Al2InGa3N6 (C2/m)

Al2InGa3N6 was derived from InGaN2 (R-3m; itself made from InN by substitution) by replacing 66.7% of the In by Al in an ordered pattern.

Structure relaxed by PBE in a DFT program. Relaxed separately: the machine-learned potential PET-OMat-S and r2SCAN+D3(BJ).

Computing times, on virtual CPUs of a shared Intel Xeon (Granite Rapids) server
Method | k-points | One run
PBE | 5×5×5 | 77 s on 1 CPU
r2SCAN+D3(BJ) | 5×5×5 | 58 s on 1 CPU
PET-OMat-S | n/a | under 1 s on 1 CPU
One run is the wall time to compute the 12-atom cell from scratch, at fixed geometry with those k-points, plus any analysis of its bands, orbitals and charges, which differs between methods.

data_Al2InGa3N6
_symmetry_space_group_name_H-M 'C2/m'
_symmetry_Int_Tables_number 12
_cell_length_a 5.258
_cell_length_b 9.148
_cell_length_c 5.238
_cell_angle_alpha 90
_cell_angle_beta 109.38
_cell_angle_gamma 90
loop_
_atom_site_label
_atom_site_fract_x
_atom_site_fract_y
_atom_site_fract_z
N1 0.259 0.3224 0.2441
N2 0.23 0 0.2565
Ga1 0 0.3302 0.5
Ga2 0 0 0.5
Al1 0 0.1685 0
In1 0 0.5 0

Al has 6 N at 2.08 to 2.14 Å; In has 6 N at 2.23 to 2.26 Å; Ga has 6 N at 2.03 to 2.22 Å.

Band gap (eV): PBE gives 1.14, r2SCAN+D3(BJ) gives 1.98
Formation energy (eV/atom): PBE gives −0.239, PET-OMat-S gives −0.320, r2SCAN+D3(BJ) gives −0.543
Volume per atom (Å³): PBE gives 9.90, PET-OMat-S gives 9.92, r2SCAN+D3(BJ) gives 9.50
Bulk modulus (GPa): PBE gives 208, PET-OMat-S gives 201, r2SCAN+D3(BJ) gives 245
Harmonic-mean hole mass (m_e): PBE gives 0.57, r2SCAN+D3(BJ) gives 0.55
Shear modulus (GPa): PBE gives 118, PET-OMat-S gives 108, r2SCAN+D3(BJ) gives 151

In PBE the gap is direct in this ordered cell; the valence edge is mainly N p; the conduction edge is mainly Ga s and In s.

At 0 K, PBE finds no imaginary vibration at the zone centre. Its PBE energy of mixing from InGaN2 and AlGaN2 in the R-3m structure is +53 meV/atom.